Relaxed structures: Sn2GeSiO8

In Sn2GeSiO8, every Sn atom was replaced by Zr, Hf, W or Pb. Each began in the structure of Sn2GeSiO8, and the atoms and the lattice relaxed within its symmetry.

Zr2GeSiO8 (P-4m2), relaxed in PBEsol (VASP):
{"group": "P-4m2", "cell": {"a": 5.917, "c": 8.39}, "sites": [["Ge", "1d", 0, 0, 0.5], ["O", "4j", 0, 0.2372, 0.6222], ["O", "4k", 0.2732, 0.5, 0.8893], ["Si", "1b", 0.5, 0.5, 0], ["Zr", "2g", 0, 0.5, 0.7592]]}

Pb2GeSiO8 (P-4m2), held on the lattice of Sn2GeSiO8, relaxed in PBEsol (VASP):
{"group": "P-4m2", "cell": {"a": 5.834, "c": 8.276}, "sites": [["Ge", "1d", 0, 0, 0.5], ["O", "4j", 0, 0.2415, 0.612], ["O", "4k", 0.2791, 0.5, 0.8888], ["Pb", "2g", 0, 0.5, 0.7605], ["Si", "1b", 0.5, 0.5, 0]]}
